Relaxed structures: MgZnMo2O8

In MgZnMo2O8, every Zn atom was replaced by Cu or Cd. Each began in the structure of MgZnMo2O8, and the atoms and the lattice relaxed within its symmetry.

MgCuMo2O8 (P2), spin-polarized, unstable to distortion according to a learned potential, relaxed in PBEsol (VASP):
{"group": "P2", "cell": {"a": 4.638, "b": 5.68, "c": 4.866, "beta": 90.18}, "sites": [["Cu", "1d", 0.5, 0.6679, 0.5], ["Mg", "1c", 0.5, 0.3294, 0], ["Mo", "1a", 0, 0.8156, 0], ["Mo", "1b", 0, 0.1849, 0.5], ["O", "2e", 0.2149, 0.1061, 0.1855], ["O", "2e", 0.2213, 0.8918, 0.6854], ["O", "2e", 0.2578, 0.3781, 0.6536], ["O", "2e", 0.2623, 0.6251, 0.1571]]}

MgCdMo2O8 (P2), relaxed in r2SCAN (VASP):
{"group": "P2", "cell": {"a": 4.859, "b": 5.817, "c": 4.982, "beta": 90.51}, "sites": [["Cd", "1d", 0.5, 0.6883, 0.5], ["Mg", "1c", 0.5, 0.3135, 0], ["Mo", "1a", 0, 0.8151, 0], ["Mo", "1b", 0, 0.1886, 0.5], ["O", "2e", 0.1981, 0.9044, 0.6974], ["O", "2e", 0.2204, 0.1069, 0.1996], ["O", "2e", 0.2488, 0.3675, 0.6605], ["O", "2e", 0.2489, 0.6185, 0.1278]]}

MgCdMo2O8 (P2), relaxed in PBEsol (VASP):
{"group": "P2", "cell": {"a": 4.853, "b": 5.802, "c": 4.967, "beta": 90.57}, "sites": [["Cd", "1d", 0.5, 0.687, 0.5], ["Mg", "1c", 0.5, 0.3144, 0], ["Mo", "1a", 0, 0.8179, 0], ["Mo", "1b", 0, 0.1866, 0.5], ["O", "2e", 0.199, 0.9047, 0.6949], ["O", "2e", 0.2177, 0.1058, 0.1967], ["O", "2e", 0.2497, 0.6195, 0.1268], ["O", "2e", 0.2502, 0.367, 0.6587]]}

MgCdMo2O8 (P2), held on the lattice of MgZnMo2O8, relaxed in r2SCAN (VASP):
{"group": "P2", "cell": {"a": 4.686, "b": 5.714, "c": 4.885, "beta": 90.04}, "sites": [["Cd", "1d", 0.5, 0.3153, 0.5], ["Mg", "1c", 0.5, 0.6824, 0], ["Mo", "1a", 0, 0.1853, 0], ["Mo", "1b", 0, 0.8093, 0.5], ["O", "2e", 0.2061, 0.0902, 0.3033], ["O", "2e", 0.2297, 0.8971, 0.8019], ["O", "2e", 0.2497, 0.3896, 0.8704], ["O", "2e", 0.2505, 0.627, 0.3344]]}

MgCdMo2O8 (P2), held on the lattice of MgZnMo2O8, relaxed in PBEsol (VASP):
{"group": "P2", "cell": {"a": 4.682, "b": 5.7, "c": 4.878, "beta": 90.01}, "sites": [["Cd", "1d", 0.5, 0.6837, 0.5], ["Mg", "1c", 0.5, 0.3177, 0], ["Mo", "1a", 0, 0.817, 0], ["Mo", "1b", 0, 0.1891, 0.5], ["O", "2e", 0.2074, 0.9102, 0.6949], ["O", "2e", 0.2275, 0.1018, 0.1961], ["O", "2e", 0.2503, 0.6111, 0.1288], ["O", "2e", 0.2515, 0.3731, 0.6641]]}
